Computed properties of HfNb7N8 (Cmmm)

This crystal was modelled from TiNb7N8 (Cmmm; itself made from NbN by substitution) by replacing Ti by Hf.

VASP relaxed the cell in r2SCAN, with PBE PAW potentials (N, Nb_sv, Hf_pv), a 520 eV cutoff, Gaussian smearing of 0.1 eV. A copy was also relaxed with PBEsol (VASP) and the machine-learned potential PET-OMAD-S.

Computing times, on virtual CPUs of a shared AMD EPYC server
Method | k-points | One run
r2SCAN (VASP) | 5×5×10 | not given
r2SCAN (GPAW) | 5×5×10 | 19 min on 8 CPUs
PBEsol (VASP) | 5×5×10 | not given
revTPSS (VASP) | 5×5×10 | not given
PET-OMAD-S | n/a | under 1 s on 1 CPU
One run is the wall time to compute the 16-atom cell from scratch, at fixed geometry with those k-points, plus any analysis of its bands, orbitals and charges, which differs between methods.

A machine-learned potential finds that this structure, once disturbed, distorts and gains at least 49 meV per atom. The density of states is a broadened average over interpolated bands, and can be 20% or more from the value at the Fermi level itself. The k-mesh alone can make changes of about 3% in the density of states, so its trend here is hardly resolved.

Property | Method and value
Formation energy (eV/atom) | r2SCAN gives −1.274, PBEsol gives −1.316, PET-OMAD-S gives −1.279
Volume per atom (Å³) | r2SCAN gives 10.86, PBEsol gives 10.60, PET-OMAD-S gives 10.61
Bulk modulus (GPa) | PET-OMAD-S gives 297
Density of states within 0.4 eV of E_F (states/eV per atom) | r2SCAN gives 0.42, PBEsol gives 0.43

It has no band gap in r2SCAN, and the states at the Fermi level are mainly Nb d.

At 0 K, PET-OMAD-S finds it unstable, with imaginary vibration at the zone centre (down to 204i cm⁻¹).

The crystal is orthorhombic (Cmmm). Its primitive cell in fractional coordinates:
a, b, c = 9.445, 9.445, 3.119 Å; α, β, γ = 90°, 90°, 141.36°
N 0 0.5 0
N 0.1198 0.8802 0.5
N 0.2464 0.2464 0
N 0.3709 0.6291 0.5
N 0.5 0 0
N 0.6291 0.3709 0.5
N 0.7536 0.7536 0
N 0.8802 0.1198 0.5
Hf 0 0 0.5
Nb 0.877 0.6231 0
Nb 0.123 0.3769 0
Nb 0.2409 0.7591 0.5
Nb 0.3769 0.123 0
Nb 0.5 0.5 0.5
Nb 0.6231 0.877 0
Nb 0.7591 0.2409 0.5